Relaxed structures: TiS2

In TiS2, a fraction x of the Ti atoms was replaced by Zr. Every composition used one cell of 12 atoms with 4 of these sites, and the atoms and the lattice relaxed.

TiS2 (Fd-3m), relaxed in WC (SIESTA):
{"group": "Fd-3m", "origin": 2, "cell": {"a": 9.644}, "sites": [["S", "32e", 0.0005, 0.0005, 0.7495], ["Ti", "16c", 0, 0, 0]]}

ZrTi3S8 (R-3m), relaxed in HSE06 (our DFT code):
{"group": "R-3m", "cell": {"a": 6.964, "c": 17.728}, "sites": [["S", "6c", 0, 0, 0.2433], ["S", "18h", 0.0027, 0.5013, 0.7559], ["Ti", "9d", 0, 0.5, 0.5], ["Zr", "3a", 0, 0, 0]]}

ZrTi3S8 (R-3m), relaxed in WC (SIESTA):
{"group": "R-3m", "cell": {"a": 6.844, "c": 17.495}, "sites": [["S", "6c", 0, 0, 0.2465], ["S", "18h", 0.0068, 0.5034, 0.2456], ["Ti", "9d", 0, 0.5, 0.5], ["Zr", "3a", 0, 0, 0]]}

ZrTiS4 (Imma), relaxed in LDA (GPAW):
{"group": "Imma", "cell": {"a": 6.776, "b": 7.151, "c": 9.825}, "sites": [["S", "8h", 0, 0.0121, 0.2448], ["S", "8i", 0.2388, 0.25, 0.0043], ["Ti", "4c", 0.25, 0.25, 0.25], ["Zr", "4b", 0, 0, 0.5]]}

ZrTiS4 (Imma), relaxed in HSE06 (our DFT code):
{"group": "Imma", "cell": {"a": 6.982, "b": 7.361, "c": 10.121}, "sites": [["S", "8h", 0, 0.0198, 0.2485], ["S", "8i", 0.2472, 0.25, 0.009], ["Ti", "4c", 0.25, 0.25, 0.25], ["Zr", "4b", 0, 0, 0.5]]}

ZrTiS4 (Imma), relaxed in WC (SIESTA):
{"group": "Imma", "cell": {"a": 6.879, "b": 7.263, "c": 9.97}, "sites": [["S", "8h", 0, 0.0135, 0.2458], ["S", "8i", 0.2412, 0.25, 0.005], ["Ti", "4c", 0.25, 0.25, 0.25], ["Zr", "4b", 0, 0, 0.5]]}

Zr3TiS8 (R-3m), relaxed in LDA (GPAW):
{"group": "R-3m", "cell": {"a": 7.159, "c": 16.886}, "sites": [["S", "6c", 0, 0, 0.2471], ["S", "18h", 0.0089, 0.5045, 0.2459], ["Ti", "3b", 0, 0, 0.5], ["Zr", "9e", 0, 0.5, 0]]}

Zr3TiS8 (R-3m), relaxed in HSE06 (our DFT code):
{"group": "R-3m", "cell": {"a": 7.371, "c": 17.387}, "sites": [["S", "6c", 0, 0, 0.2514], ["S", "18h", 0.0194, 0.5097, 0.247], ["Ti", "3b", 0, 0, 0.5], ["Zr", "9e", 0, 0.5, 0]]}

Zr3TiS8 (R-3m), relaxed in WC (SIESTA):
{"group": "R-3m", "cell": {"a": 7.267, "c": 17.116}, "sites": [["S", "6c", 0, 0, 0.2519], ["S", "18h", 0.011, 0.5055, 0.7464], ["Ti", "3a", 0, 0, 0], ["Zr", "9d", 0, 0.5, 0.5]]}

ZrS2 (Fd-3m), relaxed in WC (SIESTA):
{"group": "Fd-3m", "origin": 2, "cell": {"a": 10.299}, "sites": [["S", "32e", 0.0018, 0.0018, 0.2482], ["Zr", "16c", 0, 0, 0]]}
